Relaxed structures: InAlTe2

The crystal structure of InAlTe2 was changed from I4/mcm to R-3m or R3m. The composition was held, and the atoms and the lattice relaxed within each structure's symmetry.

InAlTe2 (I4/mcm), unstable to distortion according to a learned potential, relaxed in r2SCAN (VASP):
{"group": "I4/mcm", "cell": {"a": 8.616, "c": 6.749}, "sites": [["Al", "4b", 0, 0.5, 0.25], ["In", "4a", 0, 0, 0.25], ["Te", "8h", 0.1669, 0.3331, 0.5]]}

InAlTe2 (I4/mcm), unstable to distortion according to a learned potential, relaxed in TPSS (VASP):
{"group": "I4/mcm", "cell": {"a": 8.457, "c": 6.765}, "sites": [["Al", "4b", 0, 0.5, 0.25], ["In", "4a", 0, 0, 0.25], ["Te", "8h", 0.1715, 0.3285, 0.5]]}

InAlTe2 (I4/mcm), unstable to distortion according to a learned potential, relaxed in LDA (SIESTA):
{"group": "I4/mcm", "cell": {"a": 8.285, "c": 6.654}, "sites": [["Al", "4b", 0, 0.5, 0.25], ["In", "4a", 0, 0, 0.25], ["Te", "8h", 0.1753, 0.3247, 0.5]]}

InAlTe2 (R-3m), relaxed in r2SCAN (VASP) (doubtful):
{"group": "R-3m", "cell": {"a": 4.141, "c": 23.246}, "sites": [["Al", "3b", 0, 0, 0.5], ["In", "3a", 0, 0, 0], ["Te", "6c", 0, 0, 0.233]]}

InAlTe2 (R-3m), relaxed in LDA (SIESTA):
{"group": "R-3m", "cell": {"a": 4.138, "c": 21.846}, "sites": [["Al", "3b", 0, 0, 0.5], ["In", "3a", 0, 0, 0], ["Te", "6c", 0, 0, 0.2375]]}

InAlTe2 (R3m), relaxed in PBEsol (VASP):
{"group": "R3m", "cell": {"a": 4.062, "c": 22.929}, "sites": [["Al", "3a", 0, 0, 0.8332], ["In", "3a", 0, 0, 0.0009], ["Te", "3a", 0, 0, 0.2362], ["Te", "3a", 0, 0, 0.4328]]}

InAlTe2 (R3m), relaxed in TPSS (VASP):
{"group": "R3m", "cell": {"a": 4.086, "c": 23.694}, "sites": [["Al", "3a", 0, 0, 0.8335], ["In", "3a", 0, 0, 0.0001], ["Te", "3a", 0, 0, 0.234], ["Te", "3a", 0, 0, 0.4355]]}

InAlTe2 (R3m), relaxed in LDA (SIESTA):
{"group": "R3m", "cell": {"a": 4.061, "c": 22.779}, "sites": [["Al", "3a", 0, 0, 0.1669], ["In", "3a", 0, 0, 0.999], ["Te", "3a", 0, 0, 0.5675], ["Te", "3a", 0, 0, 0.7634]]}
